Crystal record: RbLiAg2Se2 (C2/m)

RbLiAg2Se2 was built from RbAg3Se2 (P-3m1) by replacing 33.3% of the Ag by Au in an ordered pattern, then replacing Au by Li.

We optimised the atoms and lattice with plane-wave HSE06 in our DFT code, keeping the symmetry. We then ran G0W0@r2SCAN (VASP) on the result. For comparison we relaxed it with r2SCAN (our DFT code) and the hybrid HISS+SOC (our DFT code).

Computing times, on virtual CPUs of a shared AMD EPYC server
Method | k-points | One run
HSE06 (our DFT code) | 5×5×4 | 53 s on 2 CPUs
r2SCAN (our DFT code) | 5×5×4 | 45 s on 1 CPU
r2SCAN+D3(BJ)-ATM (our DFT code) | 5×5×4 | 23 s on 1 CPU
HISS+SOC (our DFT code) | 3×3×3 | 2.5 min on 2 CPUs
G0W0@r2SCAN (VASP) | 3×3×2 | not given
evGW0@r2SCAN (VASP) | 2×2×2 | not given
One run is the wall time to compute the 6-atom cell from scratch, at fixed geometry with those k-points, plus any analysis of its bands, orbitals and charges, which differs between methods. Semilocal runs correct the energies, forces and stresses of HISS+SOC (our DFT code) for a coarse k-mesh, and a single run's time leaves them out.

The G0W0@r2SCAN gap is rough, as its basis and k-mesh aren't fully converged. HISS is a doubly range-separated hybrid on PBE, with exact exchange only at middle range.

Property | HSE06 | G0W0@r2SCAN | r2SCAN | HISS+SOC
Band gap (eV) | 2.91 | 3.52 | 2.29 | 3.16
Formation energy (eV/atom) | −0.728 | n/a | −0.714 | n/a
Volume per atom (Å³) | 33.43 | n/a | 31.63 | 33.03
Harmonic-mean electron mass (m_e) | 0.462 | n/a | n/a | 0.520
Harmonic-mean hole mass (m_e) | 0.78 | n/a | 0.68 | 0.80

In HSE06 the gap is indirect. The self-consistent evGW0@r2SCAN in the program VASP gives a band gap of 3.73 eV. r2SCAN-L in the program VASP has no result, as it failed a test of convergence.

At 0 K, PBEsol in our DFT code finds no imaginary vibration at the zone centre.

The crystal is monoclinic (C2/m). Its primitive cell in POSCAR format:
RbLiAg2Se2
1.0
6.0183 0 0
-3.0092 4.9776 -0.0086
0 -0.0071 6.6953
Se Rb Li Ag
2 1 1 2
Direct
0.3356 0.6713 0.2341
0.6644 0.3287 0.7659
0 0 0
0.5 0 0.5
0 0.5 0.5
0.5 0.5 0.5

Rb has 6 Se at 3.69 to 3.77 Å.